Relaxed structures: Ag3Au

Films of Ag3Au with (111) faces were cut to different thicknesses. Each has the bulk's composition, and bare surfaces. The in-plane lattice was held at the bulk's, and all atoms relaxed.

The (111) surface of Ag3Au (Pm-3m), 4.7 Å film, relaxed in PBEsol (VASP):
8
Lattice="5.7369 0 0 -2.8685 4.9683 0 0 0 15.3411" pbc="T T F"
Ag 0 1.654 6.484
Au 2.868 1.656 6.481
Ag -1.436 4.141 6.484
Ag 1.436 4.141 6.484
Ag 1.432 0.827 8.857
Ag 4.305 0.827 8.857
Au 0 3.312 8.86
Ag 2.868 3.314 8.857

The (111) surface of Ag3Au (Pm-3m), 7.0 Å film, relaxed in PBEsol (VASP):
12
Lattice="5.7369 0 0 -2.8685 4.9683 0 0 0 17.6821" pbc="T T F"
Ag 0 1.652 6.502
Au 2.868 1.656 6.52
Ag -1.438 4.142 6.502
Ag 1.438 4.142 6.502
Ag 1.434 0.828 8.841
Ag 4.303 0.828 8.841
Au 0 3.312 8.841
Ag 2.868 3.312 8.841
Au 0 0 11.162
Ag 2.868 0.004 11.18
Ag 1.438 2.482 11.18
Ag 4.299 2.482 11.18

The (111) surface of Ag3Au (Pm-3m), 9.4 Å film, relaxed in PBEsol (VASP):
16
Lattice="5.7369 0 0 -2.8685 4.9683 0 0 0 20.0232" pbc="T T F"
Ag 0 1.652 6.514
Au 2.868 1.656 6.546
Ag -1.437 4.142 6.514
Ag 1.437 4.142 6.514
Ag 1.43 0.825 8.853
Ag 4.307 0.825 8.853
Au 0 3.312 8.856
Ag 2.868 3.317 8.853
Au 0 0 11.167
Ag -1.43 2.487 11.17
Ag 1.43 2.487 11.17
Ag 0 4.963 11.17
Ag 0 1.66 13.509
Au 2.868 1.656 13.477
Ag -1.431 4.138 13.509
Ag 1.431 4.138 13.509
